Relaxed structures: Ti4SnSb

In Ti4SnSb, every Sn atom was replaced by Cd or Pb. Each began in the structure of Ti4SnSb, and the atoms and the lattice relaxed within its symmetry.

Ti4SnSb (P-6m2), relaxed in r2SCAN (VASP):
{"group": "P-6m2", "cell": {"a": 4.746, "c": 5.583}, "sites": [["Sb", "1f", "2/3", "1/3", 0.5], ["Sn", "1c", "1/3", "2/3", 0], ["Ti", "1d", "1/3", "2/3", 0.5], ["Ti", "1e", "2/3", "1/3", 0], ["Ti", "2g", 0, 0, 0.2491]]}

Ti4SnSb (P-6m2), relaxed in PBEsol (GPAW):
{"group": "P-6m2", "cell": {"a": 4.693, "c": 5.532}, "sites": [["Sb", "1f", "2/3", "1/3", 0.5], ["Sn", "1c", "1/3", "2/3", 0], ["Ti", "1d", "1/3", "2/3", 0.5], ["Ti", "1e", "2/3", "1/3", 0], ["Ti", "2g", 0, 0, 0.2494]]}

Ti4SnSb (P-6m2), relaxed in mBEEF (VASP):
{"group": "P-6m2", "cell": {"a": 4.724, "c": 5.544}, "sites": [["Sb", "1f", "2/3", "1/3", 0.5], ["Sn", "1c", "1/3", "2/3", 0], ["Ti", "1d", "1/3", "2/3", 0.5], ["Ti", "1e", "2/3", "1/3", 0], ["Ti", "2g", 0, 0, 0.2494]]}

Ti4CdSb (P-6m2), relaxed in PBEsol (GPAW):
{"group": "P-6m2", "cell": {"a": 4.668, "c": 5.531}, "sites": [["Cd", "1c", "1/3", "2/3", 0], ["Sb", "1f", "2/3", "1/3", 0.5], ["Ti", "1d", "1/3", "2/3", 0.5], ["Ti", "1e", "2/3", "1/3", 0], ["Ti", "2g", 0, 0, 0.2583]]}

Ti4CdSb (P-6m2), relaxed in mBEEF (VASP):
{"group": "P-6m2", "cell": {"a": 4.69, "c": 5.574}, "sites": [["Cd", "1c", "1/3", "2/3", 0], ["Sb", "1f", "2/3", "1/3", 0.5], ["Ti", "1d", "1/3", "2/3", 0.5], ["Ti", "1e", "2/3", "1/3", 0], ["Ti", "2g", 0, 0, 0.2557]]}

Ti4PbSb (P-6m2), relaxed in PBEsol (GPAW):
{"group": "P-6m2", "cell": {"a": 4.729, "c": 5.569}, "sites": [["Pb", "1c", "1/3", "2/3", 0], ["Sb", "1f", "2/3", "1/3", 0.5], ["Ti", "1d", "1/3", "2/3", 0.5], ["Ti", "1e", "2/3", "1/3", 0], ["Ti", "2g", 0, 0, 0.2529]]}

Ti4PbSb (P-6m2), relaxed in mBEEF (VASP):
{"group": "P-6m2", "cell": {"a": 4.763, "c": 5.579}, "sites": [["Pb", "1c", "1/3", "2/3", 0], ["Sb", "1f", "2/3", "1/3", 0.5], ["Ti", "1d", "1/3", "2/3", 0.5], ["Ti", "1e", "2/3", "1/3", 0], ["Ti", "2g", 0, 0, 0.2516]]}
